PtAgBi2 (P-3m1)

The starting structure is a calculated one, made by putting other elements into a structure from the Materials Project or the Crystallography Open Database and relaxing it with the learned potential PET-OMat.

How was it computed?
Structure relaxed by r2SCAN in our DFT code. Also run on that structure: the hybrid HSE06 (our DFT code). Relaxed separately: PBEsol (our DFT code) and r2SCAN+SOC (our DFT code).

Computing times, on virtual CPUs of a shared AMD EPYC server
Method | k-points | One run
r2SCAN (our DFT code) | 9×9×6 | 36 s on 1 CPU
r2SCAN (VASP) | 9×9×6 | not given
PBEsol (our DFT code) | 9×9×6 | 18 s on 1 CPU
r2SCAN-L (VASP) | 9×9×6 | not given
v2-sregTM (VASP) | 9×9×6 | not given
r2SCAN+SOC (our DFT code) | 9×9×6 | 97 s on 1 CPU
HSE06 (our DFT code) | 9×9×6 | 42 s on 6 CPUs
One run is the wall time to compute the 4-atom cell from scratch, at fixed geometry with those k-points, plus any analysis of its bands, orbitals and charges, which differs between methods.

HSE06 tends to make a metal's bands too wide and its moments too large, so a GGA is often nearer to measurement. The density of states is a broadened average over interpolated bands, and can be 20% or more from the value at the Fermi level itself.

What does the calculation predict?
Property | Method and value
Formation energy (eV/atom) | r2SCAN gives −0.145, PBEsol gives −0.146, r2SCAN+SOC gives −0.070
Volume per atom (Å³) | r2SCAN gives 24.53, PBEsol gives 23.84, r2SCAN+SOC gives 24.59
Bulk modulus (GPa) | PBEsol gives 87
Density of states at E_F (states/eV per atom) | r2SCAN gives 0.34, HSE06 gives 0.30, PBEsol gives 0.36, r2SCAN+SOC gives 0.40
Shear modulus (GPa) | PBEsol gives 24
Debye temperature from elasticity (K) | PBEsol gives 162
Highest phonon at Γ (cm⁻¹) | PBEsol gives 164

It has no band gap in r2SCAN. It has none in HSE06 either.

What is known of its stability?
At 0 K, PBEsol finds no imaginary vibration at the zone centre.

Where are the atoms?
data_PtAgBi2
_symmetry_space_group_name_H-M 'P-3m1'
_symmetry_Int_Tables_number 164
_cell_length_a 4.453
_cell_length_b 4.453
_cell_length_c 5.714
_cell_angle_alpha 90
_cell_angle_beta 90
_cell_angle_gamma 120
loop_
_atom_site_label
_atom_site_fract_x
_atom_site_fract_y
_atom_site_fract_z
Ag1 0 0 0.5
Pt1 0 0 0
Bi1 0.3333 0.6667 0.2153